K3Na3CoO4 (P63mc)

The starting structure is that of K6CdO4 (P63mc), with Cd replaced by Co, and the K on one of its sites replaced by Na.

Method
VASP relaxed the atoms and the lattice in PBE+U, with PBE PAW potentials (O, Na_pv, K_sv, Co), a 520 eV cutoff, Gaussian smearing of 0.05 eV, U = 3.32 eV on Co d and 3×3×4 k-points along the computed cell's own vectors. r2SCAN was run once at that geometry, with no U, from the same starting spins. The spins are collinear and spin–orbit coupling is left out, so no moment has an orbital part. An atom's moment is the part within a sphere round it, so the atoms' moments needn't add up to the cell's. In a test, such moments on V to Ni lay typically 0.2 to 0.4 μB from measured ordered moments. In a test, a search of spin orders like the one below ended with antiparallel spins for three in four known antiferromagnets, and with parallel ones for seven in eight ferromagnets.

Computing times, on virtual CPUs of a shared Intel Xeon server
Method | k-points | Work | Runs | Total CPU time
PBE+U (VASP) | 3×3×4 | 1 cell of 22 atoms, relaxed | 3 | 51 min
r2SCAN (VASP) | 3×3×4 | 1 cell of 22 atoms, fixed geometry | 1 | 55 min
A total includes any relaxation, mostly from another method's geometry, and further runs for band edges, spin states, other properties or references, whose cells and meshes can differ.

The PBE+U formation energy is against the pure elements, each relaxed by the same method but with no U on Co. It includes the fitted corrections of Wang et al. (2021) that the Materials Project uses: −0.687 eV for each O and −1.638 eV for each Co. In a test on known compounds, such values lay typically 0.05 eV per atom from measured enthalpies, and over 0.18 in one case of ten. It doesn't show whether the crystal is stable against other compounds.

Results
Property | Method and value
Net spin moment of the 22-atom cell | PBE+U gives 6.00 μB, r2SCAN gives 6.00 μB
Formation energy | PBE+U gives −1.373 eV/atom
Volume | PBE+U gives 16.84 Å³ per atom

In PBE+U the state given has parallel spins, and a gap at the computed k-points. Its spins started with sizes of 4 μB on Co. The crystal was first relaxed from a start with parallel spins, and one other pattern of signs was then tried at that geometry. The first state is the one given. The other had antiparallel spins that cancel, and lay within 1 meV per atom of Co of it, above or below. So small a difference leaves the true order open. The relaxation kept the symmetry of the atoms and their starting spins. Any distortions of under 0.02 Å were then averaged out.

Structure
The crystal is hexagonal, P63mc (No. 186), with a = 8.425 Å, c = 6.027 Å. These and the sites are of the conventional cell, and the computed one has 22 atoms.

Element | Site | Position | Spin moment in PBE+U (μB) | Spin moment in r2SCAN (μB)
O | 6c | 0.2037, 0.4074, 0.3793 | 0.06 | 0.08
O | 2b | 2/3, 1/3, 0.4128 | 0.05 | 0.07
Na | 6c | 0.5477, 0.0954, 0.1313 | 0.00 | 0.00
K | 6c | 0.2958, 0.1479, 0.4662 | 0.00 | 0.00
Co | 2b | 1/3, 2/3, 0.2492 | 2.62 | 2.55